HfZrNb2Ga2 (Pmmn)

HfZrNb2Ga2 was built from ZrNbGa (I4/mmm) by making a 2 + 2 superlattice of Zr and Hf (100) planes (on the ordered crystal's own axes).

Method
The geometry is from r2SCAN (VASP, 450 eV cutoff) under symmetry constraints. Values from PBEsol (VASP) and the machine-learned potential SevenNet-0 follow a separate relaxation.

Computing times, on virtual CPUs of a shared Intel Xeon server
Method | k-points | One run
r2SCAN (VASP) | 9×4×2 | not given
r2SCAN (GPAW) | 9×4×2 | 28 min on 8 CPUs
PBEsol (VASP) | 9×4×2 | not given
SevenNet-0 | n/a | under 1 s on 1 CPU
One run is the wall time to compute the 24-atom cell from scratch, at fixed geometry with those k-points, plus any analysis of its bands, orbitals and charges, which differs between methods.

The density of states is a broadened average over interpolated bands, and can be 20% or more from the value at the Fermi level itself. The k-mesh alone can make changes of about 3% in the density of states, so its trend here is hardly resolved.

Structure
The crystal is orthorhombic (Pmmn). Its primitive cell in POSCAR format:
HfZrNb2Ga2
1.0
0 3.8461 0
0 0 7.675
15.1208 0 0
Ga Hf Zr Nb
8 4 4 8
Direct
0 0.0014 0.6355
0 0.4985 0.6349
0.5 0.2486 0.1355
0.5 0.7515 0.1349
0 0.0014 0.3645
0 0.4985 0.3651
0.5 0.2486 0.8645
0.5 0.7515 0.8651
0 0 0.8216
0.5 0.25 0.3216
0 0 0.1784
0.5 0.25 0.6784
0 0.5001 0.8218
0.5 0.7499 0.3218
0 0.5001 0.1782
0.5 0.7499 0.6782
0.5 0.001 0.5
0.5 0.4989 0.5
0 0.249 0
0 0.7511 0
0.5 0.0005 0
0.5 0.4996 0
0 0.2495 0.5
0 0.7504 0.5

Properties
Method | Formation energy (eV/atom) | Volume per atom (Å³) | Bulk modulus (GPa) | Density of states within 0.4 eV of E_F (states/eV per atom)
r2SCAN | −0.483 | 18.60 | n/a | 0.72
PBEsol | −0.448 | 18.16 | n/a | 0.74
SevenNet-0 | −0.373 | 19.08 | 112 | n/a

It has no band gap in r2SCAN, and the states at the Fermi level are mainly Nb d, Zr d and Hf d.

Stability
At 0 K, SevenNet-0 finds it unstable, with imaginary vibration in a supercell of 48 atoms (down to 46i cm⁻¹).